Crystal record: CaMg4Yb (P-6m2)

The starting structure is that of CaMg2 (P6_3/mmc), with half of the Ca replaced by Yb in one ordered arrangement.

How was it computed?
PBEsol: plane-wave DFT (VASP), gave the structure
PET-OMat-S: machine-learned potential, relaxed for itself
LAK: meta-GGA DFT (VASP), at the PBEsol geometry

Computing times, on virtual CPUs of a shared server
Method | k-points | One run
PBEsol (VASP) | 6×6×3 | 71 s on 2 CPUs
LAK (VASP) | 6×6×3 | 8.7 min on 1 CPU
PET-OMat-S | n/a | under 1 s on 1 CPU
One run is the wall time to compute the 12-atom cell from scratch, at fixed geometry with those k-points, plus any analysis of its bands, orbitals and charges, which differs between methods.

The density of states is a broadened average over interpolated bands, and can be 20% or more from the value at the Fermi level itself. PBEsol: The 4f electrons are frozen in the core as in Yb2+, so there are no 4f levels or moments; without U the 4f levels lie too near the Fermi level. LAK: The 4f electrons are frozen in the core as in Yb2+, so there are no 4f levels or moments. PBEsol (VASP): With the Yb_2 pseudopotential, volumes can be far from those in all-electron runs with the same functional: YbO's is 5% smaller and YbF2's over 10% smaller, while YbS's is 4% larger.

What does the calculation predict?
Formation energy (eV/atom): PBEsol gives −0.103, PET-OMat-S gives −0.053
Volume per atom (Å³): PBEsol gives 27.44, PET-OMat-S gives 26.65
Bulk modulus (GPa): PET-OMat-S gives 35
Density of states within 0.4 eV of E_F (states/eV per atom): PBEsol gives 0.67, LAK gives 0.59

It has no band gap in PBEsol. In ABINIT, PBEsol gives a density of states within 0.4 eV of E_F of 1.62 states/eV per atom.

What is known of its stability?
At 0 K, PET-OMat-S finds no imaginary vibration in a supercell of 48 atoms.

Where are the atoms?
The crystal is hexagonal (P-6m2). Its primitive cell in extended XYZ format, in Å:
12
Lattice="6.22 0 0 -3.11 5.3866 0 0 0 9.8271" pbc="T T T"
Mg 3.11 3.62 4.914
Mg 1.53 2.708 0
Mg -1.53 2.708 0
Mg 1.53 0.883 4.914
Mg 3.11 1.796 7.376
Mg 3.11 1.796 2.451
Mg 0 5.358 0
Mg 4.69 0.883 4.914
Ca 0 3.591 6.768
Ca 0 3.591 3.059
Yb 0 0 1.842
Yb 0 0 7.985